Relaxed structures: Cu2CdSnS4

In Cu2CdSnS4, one Cu atom in 8 was replaced by Si or Bi. All runs used one cell of 32 atoms, in which the atoms and the lattice relaxed.

Cu2CdSnS4 (I-42m), relaxed in PBE0-1/3:
{"group": "I-42m", "cell": {"a": 5.607, "c": 10.9}, "sites": [["Cd", "2a", 0, 0, 0], ["Cu", "4d", 0, 0.5, 0.25], ["S", "8i", 0.2394, 0.2394, 0.6352], ["Sn", "2b", 0, 0, 0.5]]}

Si substituting for Cu in Cu2CdSnS4 (I-42m), 1 in 8, relaxed in r2SCAN:
32
Lattice="5.5695 5.575 -0.053 -5.5617 5.5661 -0.283 0.2379 5.2319 11.17" pbc="T T T"
S -1.683 9.629 0.957
S -1.483 4.145 1.424
S 1.472 6.972 1.411
S -4.307 6.39 1.621
Cu -0.475 7.982 1.795
Si -2.828 5.371 2.639
Cu 2.722 5.422 2.672
Cu 0.315 2.327 3.388
S -1.492 6.793 3.466
S 1.356 4.168 4.024
S 1.779 9.587 4.017
S 4.224 6.606 4.141
Cd -2.73 8.331 5.207
Sn 0.218 11.03 5.384
Sn 0.063 5.654 5.679
Cd 3.111 8.165 5.839
S -1.019 9.449 6.77
S 1.689 12.344 6.82
S 4.588 9.596 7.219
S 1.738 6.651 7.294
Cu -2.324 10.867 8.101
Cu 0.353 13.724 8.135
Cu 3.146 11.097 8.211
Cu 0.382 8.238 8.255
S 1.621 9.838 9.329
S -1.176 12.455 9.278
S -3.741 9.467 9.363
S -1.052 6.883 9.539
Sn 2.45 7.985 10.876
Cd 0.079 11.028 10.901
Sn 2.918 13.578 10.94
Cd 5.621 10.673 10.981

Si substituting for Cu in Cu2CdSnS4 (I-42m), 1 in 8, relaxed in PBEsol:
32
Lattice="5.4997 5.5489 -0.0702 -5.485 5.5342 -0.2591 0.1987 5.208 11.0497" pbc="T T T"
S -1.64 9.567 0.976
S 1.468 6.915 1.421
S -1.387 4.098 1.459
S -4.182 6.41 1.58
Cu -0.448 7.93 1.812
Si -2.758 5.331 2.643
Cu 2.713 5.407 2.637
Cu 0.275 2.341 3.264
S -1.435 6.782 3.492
S 1.341 4.142 3.937
S 1.719 9.513 3.943
S 4.145 6.609 4.019
Cd -2.735 8.286 5.182
Sn 0.187 10.988 5.328
Sn 0.017 5.562 5.612
Cd 3.025 8.108 5.723
S -1.053 9.402 6.729
S 1.66 12.298 6.783
S 1.666 6.631 7.199
S 4.459 9.51 7.151
Cu -2.345 10.809 8.021
Cu 3.087 11.055 8.123
Cu 0.317 13.644 8.07
Cu 0.338 8.21 8.164
S 1.544 9.822 9.209
S -1.203 12.383 9.185
S -3.73 9.436 9.25
S -1.031 6.835 9.417
Sn 2.35 7.955 10.748
Cd 0.031 10.979 10.818
Sn 2.865 13.509 10.814
Cd 5.532 10.619 10.87

Bi substituting for Cu in Cu2CdSnS4 (I-42m), 1 in 8, relaxed in r2SCAN:
32
Lattice="5.6382 5.5933 0.2171 -5.5815 5.5392 -0.0626 0.3114 5.7188 11.3843" pbc="T T T"
Cd 0.116 5.727 0.189
S 0.976 1.636 1.277
S 1.709 7.092 1.577
S -1.475 9.532 1.61
S -1.21 4.548 2.094
Cu 0.229 8.373 2.728
Cu 2.912 5.625 2.852
Cu 0.107 2.94 3.106
Bi -2.719 6.223 3.128
S 4.362 6.902 4.209
S 1.645 4.231 4.293
S 1.408 9.796 4.264
S -0.703 7.35 4.641
Cd 2.991 8.379 5.758
Sn 0.077 11.224 5.849
Sn 0.347 5.553 5.916
Cd -2.572 8.513 6.013
S 1.677 6.952 7.409
S 4.397 9.765 7.363
S 1.51 12.491 7.376
S -1.085 9.874 7.506
Cu 0.236 8.325 8.648
Cu 2.928 11.113 8.564
Cu 0.136 13.893 8.633
Cu -2.622 11.13 8.715
S -1.319 6.871 9.521
S -4.058 9.592 9.634
S 1.574 9.805 9.87
S -1.251 12.56 9.93
Sn -2.147 8.7 11.113
Cd 5.762 11.162 11.318
Sn 3.011 8.539 11.364

Bi substituting for Cu in Cu2CdSnS4 (I-42m), 1 in 8, relaxed in PBEsol:
32
Lattice="5.5339 5.5783 0.1792 -5.4735 5.5179 -0.0073 0.2163 5.7197 11.2972" pbc="T T T"
Cd 0.071 5.641 0.196
S 0.895 1.707 1.27
S 1.618 7.012 1.585
S -1.427 9.553 1.662
S -1.473 4.545 1.93
Cu 0.22 8.363 2.708
Cu 2.83 5.59 2.86
Cu -0.073 3.051 2.978
Bi -2.803 6.307 3.206
S 4.22 6.935 4.105
S 1.514 4.22 4.182
S 1.34 9.759 4.233
S -0.691 7.382 4.601
Cd 2.897 8.354 5.721
Sn 0.028 11.212 5.814
Sn 0.294 5.546 5.875
Cd -2.582 8.503 5.938
S 4.286 9.718 7.328
S 1.616 6.946 7.383
S 1.469 12.486 7.35
S -1.137 9.84 7.473
Cu 2.823 11.055 8.471
Cu 0.168 8.303 8.576
Cu 0.172 13.893 8.624
Cu -2.58 11.115 8.705
S -1.293 6.785 9.436
S -3.908 9.559 9.683
S 1.45 9.8 9.763
S -1.248 12.571 9.844
Sn -2.079 8.505 11.155
Cd 5.661 11.099 11.238
Sn 2.896 8.539 11.264
